Relaxed structures: RhCo

Films of RhCo with (100) faces were cut to different thicknesses. Each has the bulk's composition, and bare surfaces. Indices refer to the conventional cell of the ordered crystal (Pmmn). On the hexagonal axes of the simpler crystal in which Co and Rh aren't told apart, (100) is of the type {11-20}. The in-plane lattice was held at the bulk's, and all atoms relaxed.

The (100) surface of RhCo (Pmmn), 5.2 Å film, spin-polarized, relaxed in LDA (VASP):
8
Lattice="4.1423 0 0 0 4.4046 0 0 0 16.8851" pbc="T T F"
Rh 0 0.477 6.518
Co 2.071 1.789 6.786
Co 0 2.608 7.725
Rh 2.071 3.968 7.764
Rh 0 0.436 9.121
Co 2.071 1.796 9.16
Co 0 2.616 10.099
Rh 2.071 3.927 10.367

The (100) surface of RhCo (Pmmn), 6.5 Å film, spin-polarized, relaxed in LDA (VASP):
10
Lattice="4.1423 0 0 0 4.4046 0 0 0 18.1801" pbc="T T F"
Rh 0 0.475 6.551
Co 2.071 1.788 6.743
Co 0 2.599 7.802
Rh 2.071 3.957 7.755
Rh 0 0.405 9.09
Co 2.071 1.828 9.09
Co 0 2.599 10.378
Rh 2.071 3.957 10.426
Co 2.071 1.788 11.437
Rh 0 0.475 11.629

The (100) surface of RhCo (Pmmn), 7.8 Å film, spin-polarized, relaxed in LDA (VASP):
12
Lattice="4.1423 0 0 0 4.4046 0 0 0 19.4751" pbc="T T F"
Rh 0 0.458 6.536
Co 2.071 1.781 6.78
Co 0 2.588 7.792
Rh 2.071 3.944 7.781
Rh 0 0.409 9.072
Co 2.071 1.831 9.145
Co 0 2.573 10.331
Rh 2.071 3.996 10.403
Rh 0 0.46 11.694
Co 2.071 1.817 11.684
Co 0 2.623 12.695
Rh 2.071 3.947 12.939

The (100) surface of RhCo (Pmmn), 9.1 Å film, spin-polarized, relaxed in LDA (VASP):
14
Lattice="4.1423 0 0 0 4.4046 0 0 0 20.7701" pbc="T T F"
Rh 0 0.467 6.524
Co 2.071 1.793 6.761
Co 0 2.588 7.811
Rh 2.071 3.962 7.764
Rh 0 0.408 9.085
Co 2.071 1.842 9.133
Co 0 2.563 10.385
Rh 2.071 3.995 10.385
Co 2.071 1.842 11.638
Rh 0 0.408 11.685
Co 0 2.588 12.959
Rh 2.071 3.962 13.006
Co 2.071 1.793 14.009
Rh 0 0.467 14.246
